InGaAlSb2As (Pm)

This crystal was derived from InGaAlAs3 (Pm; itself made from InAs by substitution) by replacing 66.7% of the As by Sb in an ordered pattern.

VASP relaxed the cell in r2SCAN, with PBE PAW potentials (Al, Ga_d, As, In_d, Sb), a 450 eV cutoff, Gaussian smearing of 0.02 eV. A copy was also relaxed with PBEsol (VASP) and the machine-learned potential PET-OMat-S+D3(BJ).

Computing times, on virtual CPUs of a shared server
Method | k-points | One run
r2SCAN (VASP) | 4×6×3 | not given
r2SCAN (GPAW) | 4×6×3 | 17 min on 8 CPUs
PBEsol (VASP) | 4×6×3 | not given
rSCAN (VASP) | 4×6×3 | not given
PET-OMat-S+D3(BJ) | n/a | under 1 s on 1 CPU
One run is the wall time to compute the 12-atom cell from scratch, at fixed geometry with those k-points, plus any analysis of its bands, orbitals and charges, which differs between methods.

Band gap (eV): r2SCAN gives 0.17, PBEsol gives 0.00
Formation energy (eV/atom): r2SCAN gives −0.276, PBEsol gives −0.129, PET-OMat-S+D3(BJ) gives −0.095
Volume per atom (Å³): r2SCAN gives 28.85, PBEsol gives 28.63, PET-OMat-S+D3(BJ) gives 28.76
Bulk modulus (GPa): PET-OMat-S+D3(BJ) gives 52

The r2SCAN gap is so narrow that the bands may be crossed or inverted.

At 0 K, PET-OMat-S+D3(BJ) finds no imaginary vibration in a supercell of 24 atoms. Its r2SCAN energy of mixing from InGaAlAs3 and InGaAlSb3 in the Pm structure is +35 meV/atom.

The crystal is monoclinic (Pm). Its primitive cell in fractional coordinates:
a, b, c = 7.523, 4.329, 10.629 Å; α, β, γ = 90°, 90°, 90°
Al 0.6517 0 0.074
Al 0.0042 0 0.7593
Ga 0.1808 0.5 0.0929
Ga 0.3222 0 0.4047
Sb 0.0047 0 0.0102
Sb 0.653 0 0.3224
Sb 0.8436 0.5 0.6756
Sb 0.319 0 0.6544
As 0.4962 0.5 0.0096
As 0.182 0.5 0.3267
In 0.8493 0.5 0.4105
In 0.4934 0.5 0.7596

In has 1 As at 2.66 and 3 Sb at 2.77 to 2.82 Å; Ga has 2 As at 2.48 to 2.55 and 2 Sb at 2.64 to 2.69 Å.